Computed properties of Y2Ru3Cu (R-3m)

The starting structure is a calculated one from the Alexandria database (agm005840835).

PBEsol: plane-wave DFT (our DFT code), gave the structure
MACE-MPA-0: machine-learned potential, relaxed for itself

Computing times, on virtual CPUs of a shared AMD EPYC server
Method | k-points | One run
PBEsol (our DFT code) | 8×8×8 | 31 s on 1 CPU
r2SCAN (our DFT code) | 8×8×8 | 46 s on 1 CPU
OFR2 (VASP) | 8×8×8 | not given
HSE06 (our DFT code) | 7×7×7 | 56 s on 4 CPUs
MACE-MPA-0 | n/a | under 1 s on 1 CPU
PBEsol+DMFT (w2dynamics) | 10×10×10 | not given
One run is the wall time to compute the 6-atom cell from scratch, at fixed geometry with those k-points, plus any analysis of its bands, orbitals and charges, which differs between methods. DMFT's k-points and times are for primitive cells, which can have fewer atoms, and one run covers its bands and all the iterations of its loop.

The plasma energy is the unscreened one, from the bands' slopes on the Fermi surface, which was sampled on a fine grid of its own, and not on the k-mesh. It is not the plasmon's energy, which is shifted by transitions between bands. Among metals that have been measured, Drude fits to optical data mostly come within 10% of such values for simple and noble metals. They are up to about 40% lower for transition metals and their compounds, and lower still for strongly correlated ones. The mean over directions is a root mean square. The resistivity is only the part that phonons cause in a perfect, ordered crystal, by the Boltzmann equation with harmonic phonons and no thermal expansion. In tests, half of 74 compounds measured 1.1 to 2 times r2SCAN's value, or 1.2 to 2.1 times PBEsol's, in part from their defects. A quarter measured more, carbides often several times as much, and a few about a third less than was computed. With a mean free path under about 3 nm a real metal's resistivity begins to saturate. That is left out, and may be why PBEsol puts titanium's and vanadium's about 25% high. The mean over directions is the inverse of the mean conductivity, and is near a polycrystal's value.

data_Y2Ru3Cu
_symmetry_space_group_name_H-M 'R-3m'
_symmetry_Int_Tables_number 166
_cell_length_a 5.212
_cell_length_b 5.212
_cell_length_c 12.908
_cell_angle_alpha 90
_cell_angle_beta 90
_cell_angle_gamma 120
loop_
_atom_site_label
_atom_site_fract_x
_atom_site_fract_y
_atom_site_fract_z
Cu1 0 0 0
Y1 0 0 0.3774
Ru1 0 0.5 0.5

Method | Formation energy (eV/atom) | Volume per atom (Å³) | Resistivity from phonons at 300 K (mean over directions), in μΩ cm | Drude plasma energy (mean over directions), in eV
PBEsol | −0.253 | 16.87 | 58.5 | 3.90
MACE-MPA-0 | −0.282 | 17.75 | n/a | n/a

It has no band gap in PBEsol, and the states at the Fermi level are mainly Ru d. It has none in HSE06 either. Dynamical mean-field theory (PBEsol+DMFT in w2dynamics; U = 4.7 eV and J = 0.62 eV on Ru d) describes the paramagnet at 600 K. Such results depend on U and J. The paramagnet is a Fermi liquid. It has a mass enhancement of 1.3 and no large unscreened d moment.

At 0 K, PBEsol finds no imaginary vibration in a supercell of 48 atoms, though r2SCAN in our DFT code finds an imaginary vibration in a supercell of 48 atoms, which may only come from too few k-points.